Relaxed structures: BaAgBi

Biaxial strain was applied to BaAgBi in the (11-20) plane. Positive strain is tensile. The atoms and the rest of the lattice relaxed, so that the only stress is the imposed one.

BaAgBi (P63/mmc), relaxed in r2SCAN+D3(BJ) (VASP):
{"group": "P6_3/mmc", "cell": {"a": 4.958, "c": 9.194}, "sites": [["Ag", "2c", "1/3", "2/3", 0.25], ["Ba", "2a", 0, 0, 0], ["Bi", "2d", "1/3", "2/3", 0.75]]}

BaAgBi (P63/mmc), -3% biaxial strain in the (11-20) plane, relaxed in PBEsol (VASP):
{"group": "Cmcm", "cell": {"a": 5.015, "b": 8.268, "c": 8.848}, "sites": [["Ag", "4c", 0, 0.3277, 0.75], ["Ba", "4a", 0, 0, 0], ["Bi", "4c", 0, 0.3346, 0.25]]}

BaAgBi (P63/mmc), -1.5% biaxial strain in the (11-20) plane, relaxed in PBEsol (VASP):
{"group": "Cmcm", "cell": {"a": 4.969, "b": 8.396, "c": 8.985}, "sites": [["Ag", "4c", 0, 0.3305, 0.75], ["Ba", "4a", 0, 0, 0], ["Bi", "4c", 0, 0.3339, 0.25]]}

BaAgBi (P63/mmc), +1.5% biaxial strain in the (11-20) plane, relaxed in PBEsol (VASP):
{"group": "Cmcm", "cell": {"a": 4.878, "b": 8.652, "c": 9.259}, "sites": [["Ag", "4c", 0, 0.3357, 0.25], ["Ba", "4a", 0, 0, 0], ["Bi", "4c", 0, 0.333, 0.75]]}

BaAgBi (P63/mmc), +3% biaxial strain in the (11-20) plane, relaxed in PBEsol (VASP):
{"group": "Cmcm", "cell": {"a": 4.835, "b": 8.78, "c": 9.396}, "sites": [["Ag", "4c", 0, 0.338, 0.25], ["Ba", "4a", 0, 0, 0], ["Bi", "4c", 0, 0.3329, 0.75]]}

BaAgBi (P63/mmc), +3% biaxial strain in the (11-20) plane, relaxed in r2SCAN+D3(BJ) (VASP):
{"group": "Cmcm", "cell": {"a": 4.874, "b": 8.845, "c": 9.47}, "sites": [["Ag", "4c", 0, 0.3376, 0.25], ["Ba", "4a", 0, 0, 0], ["Bi", "4c", 0, 0.3332, 0.75]]}

BaAgBi (P63/mmc), +3% biaxial strain in the (11-20) plane, other dimensions held, relaxed in PBEsol (VASP):
{"group": "Cmcm", "cell": {"a": 4.921, "b": 8.78, "c": 9.396}, "sites": [["Ag", "4c", 0, 0.3356, 0.25], ["Ba", "4a", 0, 0, 0], ["Bi", "4c", 0, 0.3333, 0.75]]}
